Monoclinic In2C3 from first principles

In2C3 was built from Mg2C3 (C2/m) by replacing Mg by In.

The geometry is from r2SCAN (our DFT code, 500 eV cutoff) under symmetry constraints. Values from the hybrid HSE06 (our DFT code) and PBEsol (our DFT code) follow a separate relaxation.

Computing times, on virtual CPUs of a shared AMD EPYC server
Method | k-points | One run
r2SCAN (our DFT code) | 12×12×8 | 88 s on 1 CPU
PBEsol (our DFT code) | 12×12×8 | 52 s on 1 CPU
r2SCAN+SOC (our DFT code) | 12×12×8 | 90 s on 6 CPUs
HSE06 (our DFT code) | 11×11×8 | 63 s on 6 CPUs
RPA@r2SCAN (VASP) | n/a | not given
One run is the wall time to compute the 5-atom cell from scratch, at fixed geometry with those k-points, plus any analysis of its bands, orbitals and charges, which differs between methods. The RPA's time for a cell covers about twenty starts of its program, on the primitive cell and several k-meshes, which count as one run.

The cell's proportions changed by 48% as it relaxed. A machine-learned potential finds that this structure, once disturbed, distorts and gains at least 177 meV per atom. The formation energy's elemental references include diamond-cubic C. HSE06 tends to make a metal's bands too wide and its moments too large, so a GGA is often nearer to measurement. The density of states is a broadened average over interpolated bands, and can be 20% or more from the value at the Fermi level itself.

data_In2C3
_symmetry_space_group_name_H-M 'C2/m'
_symmetry_Int_Tables_number 12
_cell_length_a 6.165
_cell_length_b 5.359
_cell_length_c 5.594
_cell_angle_alpha 90
_cell_angle_beta 119.92
_cell_angle_gamma 90
loop_
_atom_site_label
_atom_site_fract_x
_atom_site_fract_y
_atom_site_fract_z
C1 0 0 0
C2 0.0578 0 0.2585
In1 0.6898 0 0.2799

At 0 K, r2SCAN finds it unstable, with imaginary vibration at the zone centre (down to 83i cm⁻¹). In r2SCAN it is unstable against its elements. The RPA's numerical error is about 5 meV per atom in a crystal with a clear gap and 15 in one without, or at times three times that, so it doesn't resolve smaller differences. In RPA@r2SCAN (VASP), at the r2SCAN geometry, this crystal's formation energy from the elements is 0.812 eV/atom.

Method | Formation energy (eV/atom) | Volume per atom (Å³) | Density of states at E_F (states/eV per atom) | Highest phonon at Γ (cm⁻¹)
r2SCAN | 0.725 | 16.02 | 0.09 | 1747
HSE06 | 0.861 | 16.03 | 0.07 | 1751
PBEsol | 0.871 | 15.51 | 0.10 | 1746

It has no band gap in r2SCAN, and the states at the Fermi level are mainly C p and In p. It has none in HSE06 either. The machine-learned potential PET-OMat-S has no result, as it relaxes the parent to another structure.